La2NiGaO6 (C2/m)

The starting structure is a calculated one from the Alexandria database (agm003206057).

r2SCAN: meta-GGA DFT (VASP), gave the structure
HSE06: hybrid DFT (VASP), at the r2SCAN geometry
PBEsol: plane-wave DFT (VASP), relaxed for itself

Computing times, on virtual CPUs of a shared Intel Xeon server
Method | k-points | One run
r2SCAN (VASP) | 6×6×6 | 9 min on 16 CPUs
PBEsol (VASP) | 6×6×6 | 3.4 min on 6 CPUs
HSE06 (VASP) | 3×3×3 | 15 min on 16 CPUs
One run is the wall time to compute the 10-atom cell from scratch, at fixed geometry with those k-points, plus any analysis of its bands, orbitals and charges, which differs between methods. Semilocal runs correct the energies, forces and stresses of HSE06 (VASP) for a coarse k-mesh, and a single run's time leaves them out.

The HSE06 k-mesh is coarse, which can put its gap about 0.1 eV off. The spins were started parallel.

The crystal is monoclinic (C2/m). Its primitive cell in POSCAR format:
La2NiGaO6
1.0
4.7425 -2.6979 -0.0115
4.7425 2.6979 -0.0115
-3.0403 0 4.5562
O Ni Ga La
6 1 1 2
Direct
0.259 0.259 0.3285
0.741 0.741 0.6715
0.7938 0.2854 0.7965
0.2062 0.7146 0.2035
0.7146 0.2062 0.2035
0.2854 0.7938 0.7965
0 0 0
0.5 0.5 0.5
0.253 0.253 0.7592
0.747 0.747 0.2408

La has 5 O at 2.39 to 2.52 Å; Ga has 6 O at 1.93 to 2.00 Å; Ni has 6 O at 1.90 to 2.09 Å.

At 0 K, PBEsol finds no imaginary vibration at the zone centre.

Band gap (eV): r2SCAN gives 0.08, HSE06 gives 1.45, PBEsol gives 0.00
Formation energy (eV/atom): r2SCAN gives −2.746, PBEsol gives −2.513
Spin moment per atom (μB): r2SCAN gives 0.10, HSE06 gives 0.10, PBEsol gives 0.10
Volume per atom (Å³): r2SCAN gives 11.64, PBEsol gives 11.41
Bulk modulus (GPa): PBEsol gives 173
Harmonic-mean electron mass (m_e): HSE06 gives 1.630
Harmonic-mean hole mass (m_e): HSE06 gives 0.98
Shear modulus (GPa): PBEsol gives 47
Debye temperature from elasticity (K): PBEsol gives 379

The r2SCAN gap is so narrow that the bands may be crossed or inverted.

A sample of this composition has been made, with a cell that fits R-3c (Vyshatko et al., 2003).